Hexagonal Ba5Ga5Al from first principles

Ba5Ga5Al was built from Ba5Ga5Sn (P-6m2) by replacing Sn by Al.

Method
r2SCAN: meta-GGA DFT (VASP), gave the structure
PBEsol: plane-wave DFT (GPAW), relaxed for itself
PET-OMAD-S: machine-learned potential, relaxed for itself
N12: plane-wave DFT (VASP), relaxed for itself

Computing times, on virtual CPUs of a shared Intel Xeon server
Method | k-points | One run
r2SCAN (VASP) | 7×7×3 | not given
PBEsol (GPAW) | 7×7×3 | 3 min on 2 CPUs
N12 (VASP) | 7×7×3 | not given
PET-OMAD-S | n/a | under 1 s on 1 CPU
One run is the wall time to compute the 11-atom cell from scratch, at fixed geometry with those k-points, plus any analysis of its bands, orbitals and charges, which differs between methods.

N12 is a nonseparable gradient functional of the Minnesota family, fitted to molecules and solids. The density of states is a broadened average over interpolated bands, and can be 20% or more from the value at the Fermi level itself.

Properties
Property | r2SCAN | PBEsol | PET-OMAD-S | N12
Formation energy (eV/atom) | −0.430 | −0.374 | −0.365 | −0.333
Volume per atom (Å³) | 31.65 | 30.06 | 29.76 | 29.61
Bulk modulus (GPa) | n/a | n/a | 27 | n/a
Density of states within 0.4 eV of E_F (states/eV per atom) | 0.55 | 0.63 | n/a | 0.63

It has no band gap in r2SCAN, and the states at the Fermi level are mainly Ga p and Ba d.

Stability
At 0 K, PET-OMAD-S finds no imaginary vibration in a supercell of 44 atoms.

Structure
The crystal is hexagonal (P-6m2). Its primitive cell in POSCAR format:
Ba5Ga5Al
1.0
3.0576 -5.2959 0
3.0576 5.2959 0
0 0 10.7515
Ga Al Ba
5 1 5
Direct
0 0 0.3428
0 0 0.6572
0.8093 0.1907 0.5
0.3814 0.1907 0.5
0.8093 0.6186 0.5
0.3333 0.6667 0
0 0 0
0.3333 0.6667 0.3327
0.3333 0.6667 0.6673
0.6667 0.3333 0.2005
0.6667 0.3333 0.7995